Relaxed structures: Ga3AlAs2Sb2

One point defect at a time was put into Ga3AlAs2Sb2: As-on-Ga antisite (next to 3 As and 1 Sb); Sb vacancy (next to 4 Ga). The perfect cell has 32 atoms. Its lattice was held, and the atoms relaxed.

A neutral As-on-Ga antisite (next to 3 As and 1 Sb) in Ga3AlAs2Sb2 (R3m), 32-atom cell, spin-polarized, relaxed in PBE (VASP):
{"group": "R3m", "cell": {"a": 8.489, "c": 41.458}, "sites": [["Al", "3a", 0, 0, 0.9958], ["Al", "9b", 0.0003, 0.5001, 0.9947], ["As", "3a", 0, 0, 0.1897], ["As", "3a", 0, 0, 0.5064], ["As", "3a", 0, 0, 0.936], ["As", "9b", 0.0002, 0.5001, 0.9347], ["As", "9b", 0.1741, 0.3483, 0.5234], ["Ga", "3a", 0, 0, 0.2501], ["Ga", "3a", 0, 0, 0.7492], ["Ga", "9b", 0.0023, 0.5012, 0.75], ["Ga", "9b", 0.1672, 0.3345, 0.8376], ["Ga", "9b", 0.1675, 0.3349, 0.5839], ["Sb", "3a", 0, 0, 0.4398], ["Sb", "3a", 0, 0, 0.6848], ["Sb", "9b", 0.0017, 0.5008, 0.4397], ["Sb", "9b", 0.1675, 0.3351, 0.0188]]}

A neutral Sb vacancy (next to 4 Ga) in Ga3AlAs2Sb2 (R3m), 32-atom cell, relaxed in PBE (VASP):
{"group": "R3m", "cell": {"a": 8.489, "c": 41.458}, "sites": [["Al", "3a", 0, 0, 0.9955], ["Al", "9b", 0.1672, 0.3344, 0.328], ["As", "3a", 0, 0, 0.1898], ["As", "3a", 0, 0, 0.9348], ["As", "9b", 0.1668, 0.3337, 0.268], ["As", "9b", 0.1692, 0.3384, 0.5223], ["Ga", "3a", 0, 0, 0.2501], ["Ga", "3a", 0, 0, 0.5137], ["Ga", "3a", 0, 0, 0.7508], ["Ga", "9b", 0.0003, 0.5001, 0.2501], ["Ga", "9b", 0.1692, 0.3384, 0.8367], ["Ga", "9b", 0.181, 0.3621, 0.0838], ["Sb", "3a", 0, 0, 0.6857], ["Sb", "9b", 0.1677, 0.3354, 0.0188], ["Sb", "9b", 0.1689, 0.3377, 0.7721]]}
